Relaxed structures: HfNiGe

In HfNiGe, a fraction x of the Hf atoms was replaced by Zr. Every composition used one cell of 12 atoms with 4 of these sites, and the atoms and the lattice relaxed.

Hf3ZrNi4Ge4 (Pm), relaxed in PBEsol (VASP):
{"group": "Pm", "cell": {"a": 6.458, "b": 3.835, "c": 7.252, "beta": 90.1}, "sites": [["Ge", "1a", 0.2329, 0, 0.3852], ["Ge", "1a", 0.7347, 0, 0.1146], ["Ge", "1b", 0.2657, 0.5, 0.8849], ["Ge", "1b", 0.7658, 0.5, 0.6162], ["Hf", "1a", 0.4815, 0, 0.6907], ["Hf", "1a", 0.9818, 0, 0.8104], ["Hf", "1b", 0.0186, 0.5, 0.1894], ["Ni", "1a", 0.3585, 0, 0.0607], ["Ni", "1a", 0.861, 0, 0.4385], ["Ni", "1b", 0.1392, 0.5, 0.5629], ["Ni", "1b", 0.6414, 0.5, 0.9361], ["Zr", "1b", 0.5187, 0.5, 0.3104]]}

HfZrNi2Ge2 (Pmn21), relaxed in PBEsol (VASP):
{"group": "Pmn2_1", "cell": {"a": 3.841, "b": 6.474, "c": 7.266}, "sites": [["Ge", "2a", 0, 0.0174, 0.1142], ["Ge", "2a", 0, 0.5157, 0.3848], ["Hf", "2a", 0, 0.7682, 0.8095], ["Ni", "2a", 0, 0.3902, 0.0633], ["Ni", "2a", 0, 0.8904, 0.4387], ["Zr", "2a", 0, 0.268, 0.6895]]}

HfZr3Ni4Ge4 (Pm), relaxed in PBEsol (VASP):
{"group": "Pm", "cell": {"a": 6.49, "b": 3.848, "c": 7.281, "beta": 90.09}, "sites": [["Ge", "1a", 0.2679, 0, 0.1149], ["Ge", "1a", 0.7662, 0, 0.3853], ["Ge", "1b", 0.2325, 0.5, 0.6131], ["Ge", "1b", 0.7326, 0.5, 0.8855], ["Hf", "1b", 0.4825, 0.5, 0.3096], ["Ni", "1a", 0.1419, 0, 0.4369], ["Ni", "1a", 0.6394, 0, 0.064], ["Ni", "1b", 0.3607, 0.5, 0.9396], ["Ni", "1b", 0.8583, 0.5, 0.5615], ["Zr", "1a", 0.0181, 0, 0.8096], ["Zr", "1a", 0.5177, 0, 0.6894], ["Zr", "1b", 0.9823, 0.5, 0.1904]]}
